AgBSe2 (P-1)

The starting structure is a calculated one from the Alexandria database (agm003040042).

How was it computed?
Structure relaxed by HSE06+D3 in the program VASP. Also run on that structure: G0W0@r2SCAN (VASP). Relaxed separately: r2SCAN+D3(BJ) (our DFT code).

Computing times, on virtual CPUs of a shared AMD EPYC server
Method | k-points | One run
HSE06+D3 (VASP) | 4×3×3 | not given
r2SCAN+D3(BJ) (our DFT code) | 6×5×5 | 94 s on 1 CPU
r2SCAN+rVV10 (VASP) | 6×5×5 | not given
v2-sregTM (VASP) | 6×5×5 | not given
N12-SX (VASP) | 4×3×3 | not given
G0W0@r2SCAN (VASP) | 4×3×3 | not given
One run is the wall time to compute the 8-atom cell from scratch, at fixed geometry with those k-points, plus any analysis of its bands, orbitals and charges, which differs between methods. Semilocal runs correct the energies, forces and stresses of HSE06+D3 (VASP) and N12-SX (VASP) for a coarse k-mesh, and a single run's time leaves them out.

The G0W0@r2SCAN gap is rough, as its basis and k-mesh aren't fully converged. HSE06+D3 (VASP): In tests on layered crystals, this functional mostly had a layer's own lattice within 1%, but put the layers 2 to 3% too far apart. The HSE06+D3 k-mesh is coarse, which can put its gap about 0.05 eV off.

Where are the atoms?
The crystal is triclinic (P-1). Its primitive cell in extended XYZ format, in Å:
8
Lattice="4.5202 -0.0431 -0.0441 0.261 7.3196 0.0372 0.4445 3.5844 6.0689" pbc="T T T"
B 0.917 6.383 3.642
B 4.308 4.478 2.42
Se 0.613 6.171 1.694
Se 4.613 4.69 4.368
Se 1.735 7.794 4.637
Se 3.491 3.067 1.425
Ag 1.373 2.666 3.011
Ag 3.853 8.195 3.051

What does the calculation predict?
Band gap (eV): HSE06+D3 gives 1.93, G0W0@r2SCAN gives 2.13, r2SCAN+D3(BJ) gives 1.17
Formation energy (eV/atom): r2SCAN+D3(BJ) gives −0.053
Volume per atom (Å³): HSE06+D3 gives 25.05, r2SCAN+D3(BJ) gives 24.12
Harmonic-mean electron mass (m_e): HSE06+D3 gives 0.387, r2SCAN+D3(BJ) gives 0.332
Harmonic-mean hole mass (m_e): HSE06+D3 gives 0.74, r2SCAN+D3(BJ) gives 0.54

In HSE06+D3 the gap is direct; the valence edge is mainly Se p and Ag d; the conduction edge is mainly Ag s, B p and Se p. rVV10 in our DFT code disagrees on the harmonic-mean electron mass, giving 0.227 m_e.

What is known of its stability?
At 0 K, rVV10 in our DFT code finds no imaginary vibration at the zone centre.